Relaxed structures: Ti3Pt

In Ti3Pt, one Pt atom in 8 was replaced by Co or Pd. All runs used one cell of 32 atoms, in which the atoms and the lattice relaxed.

Ti3Pt (Pm-3n), relaxed in HSEsol:
{"group": "Pm-3n", "cell": {"a": 4.97}, "sites": [["Pt", "2a", 0, 0, 0], ["Ti", "6c", 0, 0.5, 0.25]]}

Co substituting for Pt in Ti3Pt (Pm-3n), 1 in 8, relaxed in r2SCAN:
{"group": "Im-3", "cell": {"a": 10.016}, "sites": [["Co", "2a", 0, 0, 0], ["Pt", "6b", 0, 0, 0.5], ["Pt", "8c", 0.25, 0.25, 0.25], ["Ti", "24g", 0, 0.1237, 0.2462], ["Ti", "24g", 0, 0.3752, 0.2499]]}

Co substituting for Pt in Ti3Pt (Pm-3n), 1 in 8, relaxed in PBEsol:
{"group": "Im-3", "cell": {"a": 9.933}, "sites": [["Co", "2a", 0, 0, 0], ["Pt", "6b", 0, 0, 0.5], ["Pt", "8c", 0.25, 0.25, 0.25], ["Ti", "24g", 0, 0.1237, 0.2463], ["Ti", "24g", 0, 0.3751, 0.25]]}

Co substituting for Pt in Ti3Pt (Pm-3n), 1 in 8, relaxed in HSEsol:
{"group": "Im-3", "cell": {"a": 9.908}, "sites": [["Co", "2a", 0, 0, 0], ["Pt", "6b", 0, 0, 0.5], ["Pt", "8c", 0.25, 0.25, 0.25], ["Ti", "24g", 0, 0.1236, 0.2461], ["Ti", "24g", 0, 0.3755, 0.2496]]}

Co substituting for Pt in Ti3Pt (Pm-3n), 1 in 8, relaxed in HSE06:
{"group": "Im-3", "cell": {"a": 9.992}, "sites": [["Co", "2a", 0, 0, 0], ["Pt", "6b", 0, 0, 0.5], ["Pt", "8c", 0.25, 0.25, 0.25], ["Ti", "24g", 0, 0.1238, 0.2462], ["Ti", "24g", 0, 0.3756, 0.2495]]}

Pd substituting for Pt in Ti3Pt (Pm-3n), 1 in 8, relaxed in r2SCAN:
{"group": "Im-3", "cell": {"a": 10.05}, "sites": [["Pd", "2a", 0, 0, 0], ["Pt", "6b", 0, 0, 0.5], ["Pt", "8c", 0.25, 0.25, 0.25], ["Ti", "24g", 0, 0.1251, 0.2515], ["Ti", "24g", 0, 0.3745, 0.2503]]}

Pd substituting for Pt in Ti3Pt (Pm-3n), 1 in 8, relaxed in PBEsol:
{"group": "Im-3", "cell": {"a": 9.966}, "sites": [["Pd", "2a", 0, 0, 0], ["Pt", "6b", 0, 0, 0.5], ["Pt", "8c", 0.25, 0.25, 0.25], ["Ti", "24g", 0, 0.125, 0.2513], ["Ti", "24g", 0, 0.3746, 0.2503]]}

Pd substituting for Pt in Ti3Pt (Pm-3n), 1 in 8, relaxed in HSEsol:
{"group": "Im-3", "cell": {"a": 9.944}, "sites": [["Pd", "2a", 0, 0, 0], ["Pt", "6b", 0, 0, 0.5], ["Pt", "8c", 0.25, 0.25, 0.25], ["Ti", "24g", 0, 0.125, 0.2517], ["Ti", "24g", 0, 0.3742, 0.2504]]}

Pd substituting for Pt in Ti3Pt (Pm-3n), 1 in 8, relaxed in HSE06:
{"group": "Im-3", "cell": {"a": 10.028}, "sites": [["Pd", "2a", 0, 0, 0], ["Pt", "6b", 0, 0, 0.5], ["Pt", "8c", 0.25, 0.25, 0.25], ["Ti", "24g", 0, 0.1251, 0.252], ["Ti", "24g", 0, 0.3742, 0.2503]]}
